Crystal record: NbTiReWS8 (Pmm2)

This crystal was built from NbMoRe2S8 (Pmm2; itself made from MoS2 by substitution) by replacing 50% of the Re by W in an ordered pattern, then replacing Mo by Ti.

Method
VASP relaxed the cell in r2SCAN+D3(BJ), with PBE PAW potentials (S, Ti_sv, Nb_sv, W_sv, Re), a 500 eV cutoff, Gaussian smearing of 0.1 eV. A copy was also relaxed with PBE+D3(BJ) (GPAW) and LDA (VASP).

Computing times, on virtual CPUs of a shared server
Method | k-points | One run
r2SCAN+D3(BJ) (VASP) | 10×3×6 | not given
r2SCAN+D3(BJ) (GPAW) | 10×3×6 | 4 min on 8 CPUs
PBE+D3(BJ) (GPAW) | 10×3×6 | 93 s on 8 CPUs
LDA (VASP) | 10×3×6 | not given
r2SCAN+rVV10 (VASP) | 10×3×6 | not given
One run is the wall time to compute the 12-atom cell from scratch, at fixed geometry with those k-points, plus any analysis of its bands, orbitals and charges, which differs between methods.

The density of states is a broadened average over interpolated bands, and can be 20% or more from the value at the Fermi level itself. The formation energy's elemental references include the S8 molecule.

Properties
Property | r2SCAN+D3(BJ) | PBE+D3(BJ) | LDA
Formation energy (eV/atom) | −1.011 | −0.962 | −1.015
Volume per atom (Å³) | 18.35 | 17.59 | 17.23
Density of states within 0.4 eV of E_F (states/eV per atom) | 0.44 | 0.47 | 0.48

It has no band gap in r2SCAN+D3(BJ), and the states at the Fermi level are mainly Nb d, Ti d and Re d.

Structure
The crystal is orthorhombic (Pmm2). Its primitive cell in extended XYZ format, in Å:
12
Lattice="0 3.2718 0 0 0 12.0121 5.6027 0 0" pbc="T T T"
S 0.971 1.636 4.458
S 4.639 1.636 1.482
S 0.971 1.636 7.554
S 4.639 1.636 10.53
S 3.729 0 4.459
S 1.862 0 1.529
S 3.729 0 7.553
S 1.862 0 10.483
Nb 4.705 1.636 6.006
Ti 1.859 0 6.006
W 0.948 1.636 0
Re 3.702 0 0